Relaxed structures: NdIrP

Films of NdIrP with (110) faces were cut to different thicknesses. Each has the bulk's composition, and bare surfaces. The in-plane lattice was held at the bulk's, and all atoms relaxed.

NdIrP (I41md), spin-polarized, relaxed in N12 (VASP):
{"group": "I4_1md", "cell": {"a": 4.023, "c": 14.157}, "sites": [["Ir", "4a", 0, 0, 0.5875], ["Nd", "4a", 0, 0, 0.0004], ["P", "4a", 0, 0, 0.422]]}

NdIrP (I41md), spin-polarized, relaxed in TM (VASP):
{"group": "I4_1md", "cell": {"a": 4.038, "c": 14.174}, "sites": [["Ir", "4a", 0, 0, 0.5871], ["Nd", "4a", 0, 0, 0.0013], ["P", "4a", 0, 0, 0.4214]]}

The (110) surface of NdIrP (I41md), 4.3 Å film, spin-polarized, relaxed in PBEsol (our DFT code):
9
Lattice="7.6286 0.0034 0 -2.1107 5.2642 0 0 0 15.8374" pbc="T T F"
Nd -1.031 2.667 6.446
P 1.037 0.506 6.547
Ir 4.457 4.896 6.991
P 4.645 0.335 7.919
Nd 2.638 2.585 7.919
Ir 0.49 4.779 7.919
Ir 5.549 2.171 8.847
P 0.044 2.983 9.291
Nd -2.069 5.255 9.392

The (110) surface of NdIrP (I41md), 4.3 Å film, spin-polarized, relaxed in r2SCAN (our DFT code):
9
Lattice="7.6595 -0.0406 0 -2.1497 5.3615 0 0 0 15.8374" pbc="T T F"
Nd -1.058 2.701 6.406
P 1.052 0.462 6.536
Ir 4.43 4.962 6.972
P 4.675 0.319 7.919
Nd 2.65 2.618 7.919
Ir 0.485 4.862 7.919
Ir 5.556 2.154 8.866
P 0.005 3.074 9.301
Nd -2.123 5.358 9.432
